Computed properties of AlGa2P3Ge3S3 (P31m)

AlGa2P3Ge3S3 was modelled from AlPSiS (P3m1) by replacing Si by Ge, then replacing 66.7% of the Al by Ga in an ordered pattern.

The DFT code relaxed the cell in r2SCAN+D3(BJ), with the DFT code's soft PAW datasets, plane waves to 500 eV, Gaussian smearing of 0.02 eV. A copy was also relaxed with the hybrid HSE06+D3(BJ) and rVV10.

Computing times, on virtual CPUs of a shared AMD EPYC server
Method | k-points | One run
r2SCAN+D3(BJ) | 5×5×4 | 62 s on 1 CPU
rVV10 | 5×5×4 | 36 s on 1 CPU
HISS | 3×3×2 | 77 s on 1 CPU
HSE06+D3(BJ) | 3×3×2 | 82 s on 1 CPU
One run is the wall time to compute the 12-atom cell from scratch, at fixed geometry with those k-points, plus any analysis of its bands, orbitals and charges, which differs between methods. Semilocal runs correct the energies, forces and stresses of HSE06+D3(BJ) for a coarse k-mesh, and a single run's time leaves them out.

The formation energy's elemental references include orthorhombic P and the S8 molecule. HSE06+D3(BJ): In tests on layered crystals, this functional made a layer's own lattice about 1% too small, and put the layers about 3% too close. The HSE06+D3(BJ) k-mesh is coarse, which can put its gap about 0.05 eV off.

data_AlGa2P3Ge3S3
_symmetry_space_group_name_H-M 'P31m'
_symmetry_Int_Tables_number 157
_cell_length_a 6.254
_cell_length_b 6.254
_cell_length_c 7.752
_cell_angle_alpha 90
_cell_angle_beta 90
_cell_angle_gamma 120
loop_
_atom_site_label
_atom_site_fract_x
_atom_site_fract_y
_atom_site_fract_z
Ga1 0.3333 0.6667 0.0155
Al1 0 0 0.0336
Ge1 0.3333 0.6667 0.702
Ge2 0 0 0.715
P1 0 0.3294 0.5702
S1 0 0.6659 0.1527

Property | r2SCAN+D3(BJ) | HSE06+D3(BJ) | rVV10
Band gap (eV) | 1.22 | 1.29 | 0.71
Formation energy (eV/atom) | −0.471 | −0.461 | −0.430
Volume per atom (Å³) | 21.88 | 20.93 | 22.63
Bulk modulus (GPa) | n/a | 43 | 36
Harmonic-mean electron mass (m_e) | 0.477 | 0.403 | n/a
Harmonic-mean hole mass (m_e) | 0.40 | 0.33 | 0.31

In r2SCAN+D3(BJ) the gap is indirect; the valence edge is mainly P p and S p. The hybrid HISS in a DFT program disagrees on the band gap, giving 1.89 eV.

At 0 K, r2SCAN+D3(BJ) finds no imaginary vibration at the zone centre.